Relaxed structures: Zr2TiVC4

In Zr2TiVC4, one V atom in 4 was replaced by Cr or W. All runs used one cell of 32 atoms, in which the atoms and the lattice relaxed.

Zr2TiVC4 (R3m), relaxed in r2SCAN+rVV10:
{"group": "R3m", "cell": {"a": 3.172, "c": 30.859}, "sites": [["C", "3a", 0, 0, 0.0075], ["C", "3a", 0, 0, 0.2508], ["C", "3a", 0, 0, 0.4939], ["C", "3a", 0, 0, 0.748], ["Ti", "3a", 0, 0, 0.1208], ["V", "3a", 0, 0, 0.3781], ["Zr", "3a", 0, 0, 0.629], ["Zr", "3a", 0, 0, 0.872]]}

Cr substituting for V in Zr2TiVC4 (R3m), 1 in 4, spin-polarized, relaxed in r2SCAN:
{"group": "R3m", "cell": {"a": 6.365, "c": 30.857}, "sites": [["C", "3a", 0, 0, 0.252], ["C", "3a", 0, 0, 0.5065], ["C", "3a", 0, 0, 0.749], ["C", "3a", 0, 0, 0.9925], ["C", "9b", 0.0001, 0.5, 0.7492], ["C", "9b", 0.0002, 0.5001, 0.506], ["C", "9b", 0.0034, 0.5017, 0.9925], ["C", "9b", 0.1684, 0.3368, 0.5853], ["Cr", "3a", 0, 0, 0.6223], ["Ti", "3a", 0, 0, 0.8789], ["Ti", "9b", 0.1671, 0.3341, 0.2128], ["V", "9b", 0.1667, 0.3335, 0.9553], ["Zr", "3a", 0, 0, 0.128], ["Zr", "3a", 0, 0, 0.3712], ["Zr", "9b", 0.0001, 0.5, 0.3707], ["Zr", "9b", 0.1667, 0.3334, 0.4612]]}

Cr substituting for V in Zr2TiVC4 (R3m), 1 in 4, spin-polarized, relaxed in PBEsol:
{"group": "R3m", "cell": {"a": 6.301, "c": 30.593}, "sites": [["C", "3a", 0, 0, 0.2479], ["C", "3a", 0, 0, 0.5079], ["C", "3a", 0, 0, 0.7509], ["C", "3a", 0, 0, 0.9934], ["C", "9b", 0.0002, 0.5001, 0.7508], ["C", "9b", 0.0002, 0.5001, 0.2477], ["C", "9b", 0.1668, 0.3336, 0.8414], ["C", "9b", 0.1668, 0.3337, 0.327], ["Cr", "3a", 0, 0, 0.8779], ["Ti", "3a", 0, 0, 0.6206], ["Ti", "9b", 0.0009, 0.5005, 0.6203], ["V", "9b", 0.1667, 0.3334, 0.2114], ["Zr", "3a", 0, 0, 0.1293], ["Zr", "3a", 0, 0, 0.3719], ["Zr", "9b", 0, 0.5, 0.372], ["Zr", "9b", 0.1667, 0.3335, 0.4627]]}

Cr substituting for V in Zr2TiVC4 (R3m), 1 in 4, spin-polarized, relaxed in r2SCAN+rVV10:
{"group": "R3m", "cell": {"a": 6.354, "c": 30.802}, "sites": [["C", "3a", 0, 0, 0.248], ["C", "3a", 0, 0, 0.5076], ["C", "3a", 0, 0, 0.751], ["C", "3a", 0, 0, 0.9935], ["C", "9b", 0.0033, 0.5017, 0.248], ["C", "9b", 0.1667, 0.3334, 0.0841], ["C", "9b", 0.1668, 0.3336, 0.3273], ["C", "9b", 0.1683, 0.3367, 0.8409], ["Cr", "3a", 0, 0, 0.8777], ["Ti", "3a", 0, 0, 0.621], ["Ti", "9b", 0.0008, 0.5004, 0.6205], ["V", "9b", 0.0001, 0.5001, 0.878], ["Zr", "3a", 0, 0, 0.1288], ["Zr", "3a", 0, 0, 0.372], ["Zr", "9b", 0, 0.5, 0.3721], ["Zr", "9b", 0.1667, 0.3334, 0.4626]]}

W substituting for V in Zr2TiVC4 (R3m), 1 in 4, relaxed in r2SCAN:
{"group": "R3m", "cell": {"a": 6.367, "c": 31.02}, "sites": [["C", "3a", 0, 0, 0.2518], ["C", "3a", 0, 0, 0.5057], ["C", "3a", 0, 0, 0.7494], ["C", "3a", 0, 0, 0.9927], ["C", "9b", 0.0002, 0.5001, 0.7494], ["C", "9b", 0.0016, 0.5008, 0.9931], ["C", "9b", 0.1671, 0.3342, 0.8392], ["C", "9b", 0.1679, 0.3357, 0.5847], ["Ti", "3a", 0, 0, 0.8795], ["Ti", "9b", 0.0024, 0.5012, 0.8787], ["V", "9b", 0.1667, 0.3335, 0.9553], ["W", "3a", 0, 0, 0.6217], ["Zr", "3a", 0, 0, 0.128], ["Zr", "3a", 0, 0, 0.3712], ["Zr", "9b", 0.1667, 0.3333, 0.4614], ["Zr", "9b", 0.1671, 0.3343, 0.705]]}

W substituting for V in Zr2TiVC4 (R3m), 1 in 4, relaxed in PBEsol:
{"group": "R3m", "cell": {"a": 6.315, "c": 30.775}, "sites": [["C", "3a", 0, 0, 0.2519], ["C", "3a", 0, 0, 0.506], ["C", "3a", 0, 0, 0.7494], ["C", "3a", 0, 0, 0.9925], ["C", "9b", 0.0002, 0.5001, 0.7494], ["C", "9b", 0.0024, 0.5012, 0.9929], ["C", "9b", 0.167, 0.3341, 0.8394], ["C", "9b", 0.1683, 0.3366, 0.5846], ["Ti", "3a", 0, 0, 0.8793], ["Ti", "9b", 0.0021, 0.501, 0.8788], ["V", "9b", 0.1667, 0.3334, 0.9552], ["W", "3a", 0, 0, 0.6217], ["Zr", "3a", 0, 0, 0.128], ["Zr", "3a", 0, 0, 0.3712], ["Zr", "9b", 0.1667, 0.3333, 0.4615], ["Zr", "9b", 0.1671, 0.3342, 0.7049]]}

W substituting for V in Zr2TiVC4 (R3m), 1 in 4, relaxed in r2SCAN+rVV10:
{"group": "R3m", "cell": {"a": 6.356, "c": 30.968}, "sites": [["C", "3a", 0, 0, 0.2482], ["C", "3a", 0, 0, 0.5073], ["C", "3a", 0, 0, 0.7506], ["C", "3a", 0, 0, 0.9942], ["C", "9b", 0.0008, 0.5004, 0.9941], ["C", "9b", 0.0025, 0.5013, 0.2486], ["C", "9b", 0.1668, 0.3335, 0.084], ["C", "9b", 0.1676, 0.3351, 0.8403], ["Ti", "3a", 0, 0, 0.6205], ["Ti", "9b", 0.1678, 0.3356, 0.9546], ["V", "9b", 0.0001, 0.5001, 0.878], ["W", "3a", 0, 0, 0.8783], ["Zr", "3a", 0, 0, 0.1288], ["Zr", "3a", 0, 0, 0.372], ["Zr", "9b", 0, 0.5, 0.3719], ["Zr", "9b", 0.0009, 0.5005, 0.1284]]}
